Crystal record: SiBi4Se7 (P-3m1)

The starting structure is a calculated one from the Alexandria database (agm002319801).

Structure relaxed by r2SCAN+rVV10 in our DFT code. Also run on that structure: the hybrid HSE06 (VASP). Relaxed separately: rVV10 (our DFT code).

Computing times, on virtual CPUs of a shared AMD EPYC server
Method | k-points | One run
r2SCAN+rVV10 (our DFT code) | 7×7×1 | 34 s on 2 CPUs
r2SCAN+rVV10 (VASP) | 7×7×1 | not given
rVV10 (our DFT code) | 7×7×1 | 28 s on 1 CPU
TASK (GPAW) | 7×7×1 | not given
mTASK (VASP) | 7×7×1 | not given
SCAN0 (VASP) | 4×4×1 | not given
HSE06 (VASP) | 4×4×1 | not given
One run is the wall time to compute the 12-atom cell from scratch, at fixed geometry with those k-points, plus any analysis of its bands, orbitals and charges, which differs between methods.

Spin-orbit coupling is left out of the properties listed below, though the crystal holds Bi.

data_SiBi4Se7
_symmetry_space_group_name_H-M 'P-3m1'
_symmetry_Int_Tables_number 164
_cell_length_a 4.091
_cell_length_b 4.091
_cell_length_c 22.768
_cell_angle_alpha 90
_cell_angle_beta 90
_cell_angle_gamma 120
loop_
_atom_site_label
_atom_site_fract_x
_atom_site_fract_y
_atom_site_fract_z
Si1 0 0 0
Se1 0 0 0.5
Se2 0 0 0.2217
Se3 0.6667 0.3333 0.3446
Se4 0.6667 0.3333 0.0646
Bi1 0.3333 0.6667 0.1521
Bi2 0.3333 0.6667 0.4141

Property | Method and value
Band gap (eV) | r2SCAN+rVV10 gives 0.58, HSE06 gives 0.79, rVV10 gives 0.23
Formation energy (eV/atom) | r2SCAN+rVV10 gives −0.330, rVV10 gives −0.294
Volume per atom (Å³) | r2SCAN+rVV10 gives 27.50, rVV10 gives 28.55
Bulk modulus (GPa) | rVV10 gives 40
Harmonic-mean electron mass (m_e) | r2SCAN+rVV10 gives 0.180
Shear modulus (GPa) | rVV10 gives 24

In r2SCAN+rVV10 the gap is direct; the valence edge is mainly Se p; the conduction edge is mainly Bi p, Si p and Se s. SCAN0 typically makes a semiconductor's gap 0.7 eV too wide. The hybrid SCAN0 in the program VASP disagrees on the band gap, giving 1.49 eV. The tight-binding model GFN1-xTB has no result, as it failed a test of convergence.

At 0 K, rVV10 finds it unstable, with imaginary vibration at the zone centre (down to 85i cm⁻¹).